Crystal record: ScZn2 (Fd-3m)

ScZn2 was modelled from ScZn2 (P6/mmm) by relaxing it anew from a structure of space group Fd-3m.

How was it computed?
r2SCAN: meta-GGA DFT, gave the structure
PBEsol: plane-wave DFT, relaxed for itself

Computing times, on virtual CPUs of a shared AMD EPYC server
Method | k-points | One run
r2SCAN | 9×9×9 | 25 s on 1 CPU
PBEsol | 9×9×9 | 14 s on 1 CPU
r2SCAN+D3(BJ)-ATM | 9×9×9 | 15 s on 1 CPU
HSE06 | 9×9×9 | 46 s on 8 CPUs
HSEsol | 9×9×9 | 46 s on 8 CPUs
One run is the wall time to compute the 6-atom cell from scratch, at fixed geometry with those k-points, plus any analysis of its bands, orbitals and charges, which differs between methods.

The plasma energy is the unscreened one, from the bands' slopes on the Fermi surface, which was sampled on a fine grid of its own, and not on the k-mesh. It is not the plasmon's energy, which is shifted by transitions between bands. Among metals that have been measured, Drude fits to optical data mostly come within 10% of such values for simple and noble metals. They are up to about 40% lower for transition metals and their compounds, and lower still for strongly correlated ones. The resistivity is only the part that phonons cause in a perfect, ordered crystal, by the Boltzmann equation with harmonic phonons and no thermal expansion. In tests, half of 74 compounds measured 1.1 to 2 times r2SCAN's value, or 1.2 to 2.1 times PBEsol's, in part from their defects. A quarter measured more, carbides often several times as much, and a few about a third less than was computed.

Where are the atoms?
The crystal is cubic (Fd-3m). Its primitive cell in extended XYZ format, in Å:
6
Lattice="0 3.6757 3.6757 3.6757 0 3.6757 3.6757 3.6757 0" pbc="T T T"
Sc 5.514 5.514 5.514
Sc 3.676 3.676 3.676
Zn 0.919 0.919 0.919
Zn 0.919 2.757 2.757
Zn 2.757 2.757 0.919
Zn 2.757 0.919 2.757

What does the calculation predict?
Property | Method and value
Formation energy (eV/atom) | r2SCAN gives −0.395, PBEsol gives −0.365
Volume per atom (Å³) | r2SCAN gives 16.55, PBEsol gives 16.21
Resistivity from phonons at 300 K (mean over directions), in μΩ cm | r2SCAN gives 26.6, PBEsol gives 33.8
Drude plasma energy (mean over directions), in eV | r2SCAN gives 4.49, PBEsol gives 4.20

It has no band gap in r2SCAN, and the states at the Fermi level are mainly Sc d. It has none in HSE06 or HSEsol either.

What has been measured?
A sample of this composition has been made, with a cell that fits P63/mmc (Liu et al., 1996).

What is known of its stability?
At 0 K, r2SCAN finds no imaginary vibration in a supercell of 48 atoms. In r2SCAN another structure, of space group P6/mmm, lies 21 meV/atom lower.